Relaxed structures: TiMnRhGe

In TiMnRhGe, every Ti atom was replaced by Zr or Hf. Each began in the structure of TiMnRhGe, and the atoms and the lattice relaxed within its symmetry.

TiMnRhGe (F-43m), relaxed in r2SCAN (our DFT code):
{"group": "F-43m", "cell": {"a": 5.942}, "sites": [["Ge", "4b", 0, 0, 0.5], ["Mn", "4c", 0.25, 0.25, 0.25], ["Rh", "4d", 0.25, 0.25, 0.75], ["Ti", "4a", 0, 0, 0]]}

TiMnRhGe (F-43m), relaxed in BEEF-vdW (VASP):
{"group": "F-43m", "cell": {"a": 5.995}, "sites": [["Ge", "4b", 0, 0, 0.5], ["Mn", "4c", 0.25, 0.25, 0.25], ["Rh", "4d", 0.25, 0.25, 0.75], ["Ti", "4a", 0, 0, 0]]}

TiMnRhGe (F-43m), relaxed in LDA (Quantum ESPRESSO):
{"group": "F-43m", "cell": {"a": 5.861}, "sites": [["Ge", "4b", 0, 0, 0.5], ["Mn", "4c", 0.25, 0.25, 0.25], ["Rh", "4d", 0.25, 0.25, 0.75], ["Ti", "4a", 0, 0, 0]]}

TiMnRhGe (F-43m), relaxed in MS2 (VASP):
{"group": "F-43m", "cell": {"a": 5.935}, "sites": [["Ge", "4b", 0, 0, 0.5], ["Mn", "4c", 0.25, 0.25, 0.25], ["Rh", "4d", 0.25, 0.25, 0.75], ["Ti", "4a", 0, 0, 0]]}

TiMnRhGe (F-43m), relaxed in revPBE0 (our DFT code):
{"group": "F-43m", "cell": {"a": 5.949}, "sites": [["Ge", "4b", 0, 0, 0.5], ["Mn", "4c", 0.25, 0.25, 0.25], ["Rh", "4d", 0.25, 0.25, 0.75], ["Ti", "4a", 0, 0, 0]]}

TiMnRhGe (F-43m), relaxed in BLYP (SIESTA):
{"group": "F-43m", "cell": {"a": 6.09}, "sites": [["Ge", "4b", 0, 0, 0.5], ["Mn", "4c", 0.25, 0.25, 0.25], ["Rh", "4d", 0.25, 0.25, 0.75], ["Ti", "4a", 0, 0, 0]]}

ZrMnRhGe (F-43m), relaxed in PBEsol (our DFT code):
{"group": "F-43m", "cell": {"a": 6.123}, "sites": [["Ge", "4b", 0, 0, 0.5], ["Mn", "4c", 0.25, 0.25, 0.25], ["Rh", "4d", 0.25, 0.25, 0.75], ["Zr", "4a", 0, 0, 0]]}

ZrMnRhGe (F-43m), relaxed in BEEF-vdW (VASP):
{"group": "F-43m", "cell": {"a": 6.216}, "sites": [["Ge", "4b", 0, 0, 0.5], ["Mn", "4c", 0.25, 0.25, 0.25], ["Rh", "4d", 0.25, 0.25, 0.75], ["Zr", "4a", 0, 0, 0]]}

ZrMnRhGe (F-43m), relaxed in MS2 (VASP):
{"group": "F-43m", "cell": {"a": 6.152}, "sites": [["Ge", "4b", 0, 0, 0.5], ["Mn", "4c", 0.25, 0.25, 0.25], ["Rh", "4d", 0.25, 0.25, 0.75], ["Zr", "4a", 0, 0, 0]]}

ZrMnRhGe (F-43m), relaxed in revPBE0 (our DFT code):
{"group": "F-43m", "cell": {"a": 6.177}, "sites": [["Ge", "4b", 0, 0, 0.5], ["Mn", "4c", 0.25, 0.25, 0.25], ["Rh", "4d", 0.25, 0.25, 0.75], ["Zr", "4a", 0, 0, 0]]}

HfMnRhGe (F-43m), relaxed in PBEsol (our DFT code):
{"group": "F-43m", "cell": {"a": 6.098}, "sites": [["Ge", "4b", 0, 0, 0.5], ["Hf", "4a", 0, 0, 0], ["Mn", "4c", 0.25, 0.25, 0.25], ["Rh", "4d", 0.25, 0.25, 0.75]]}

HfMnRhGe (F-43m), relaxed in BEEF-vdW (VASP):
{"group": "F-43m", "cell": {"a": 6.182}, "sites": [["Ge", "4b", 0, 0, 0.5], ["Hf", "4a", 0, 0, 0], ["Mn", "4c", 0.25, 0.25, 0.25], ["Rh", "4d", 0.25, 0.25, 0.75]]}

HfMnRhGe (F-43m), relaxed in LDA (Quantum ESPRESSO):
{"group": "F-43m", "cell": {"a": 6.053}, "sites": [["Ge", "4b", 0, 0, 0.5], ["Hf", "4a", 0, 0, 0], ["Mn", "4c", 0.25, 0.25, 0.25], ["Rh", "4d", 0.25, 0.25, 0.75]]}

HfMnRhGe (F-43m), relaxed in MS2 (VASP):
{"group": "F-43m", "cell": {"a": 6.106}, "sites": [["Ge", "4b", 0, 0, 0.5], ["Hf", "4a", 0, 0, 0], ["Mn", "4c", 0.25, 0.25, 0.25], ["Rh", "4d", 0.25, 0.25, 0.75]]}

HfMnRhGe (F-43m), relaxed in revPBE0 (our DFT code):
{"group": "F-43m", "cell": {"a": 6.155}, "sites": [["Ge", "4b", 0, 0, 0.5], ["Hf", "4a", 0, 0, 0], ["Mn", "4c", 0.25, 0.25, 0.25], ["Rh", "4d", 0.25, 0.25, 0.75]]}

HfMnRhGe (F-43m), relaxed in BLYP (SIESTA):
{"group": "F-43m", "cell": {"a": 6.286}, "sites": [["Ge", "4b", 0, 0, 0.5], ["Hf", "4a", 0, 0, 0], ["Mn", "4c", 0.25, 0.25, 0.25], ["Rh", "4d", 0.25, 0.25, 0.75]]}

ZrMnRhGe (F-43m), held on the lattice of TiMnRhGe, spin-polarized, relaxed in r2SCAN (our DFT code):
{"group": "F-43m", "cell": {"a": 5.942}, "sites": [["Ge", "4b", 0, 0, 0.5], ["Mn", "4c", 0.25, 0.25, 0.25], ["Rh", "4d", 0.25, 0.25, 0.75], ["Zr", "4a", 0, 0, 0]]}

ZrMnRhGe (F-43m), held on the lattice of TiMnRhGe, spin-polarized, relaxed in PBEsol (our DFT code):
{"group": "F-43m", "cell": {"a": 5.911}, "sites": [["Ge", "4b", 0, 0, 0.5], ["Mn", "4c", 0.25, 0.25, 0.25], ["Rh", "4d", 0.25, 0.25, 0.75], ["Zr", "4a", 0, 0, 0]]}

ZrMnRhGe (F-43m), held on the lattice of TiMnRhGe, spin-polarized, relaxed in BEEF-vdW (VASP):
{"group": "F-43m", "cell": {"a": 5.995}, "sites": [["Ge", "4b", 0, 0, 0.5], ["Mn", "4c", 0.25, 0.25, 0.25], ["Rh", "4d", 0.25, 0.25, 0.75], ["Zr", "4a", 0, 0, 0]]}

ZrMnRhGe (F-43m), held on the lattice of TiMnRhGe, spin-polarized, relaxed in MS2 (VASP):
{"group": "F-43m", "cell": {"a": 5.935}, "sites": [["Ge", "4b", 0, 0, 0.5], ["Mn", "4c", 0.25, 0.25, 0.25], ["Rh", "4d", 0.25, 0.25, 0.75], ["Zr", "4a", 0, 0, 0]]}
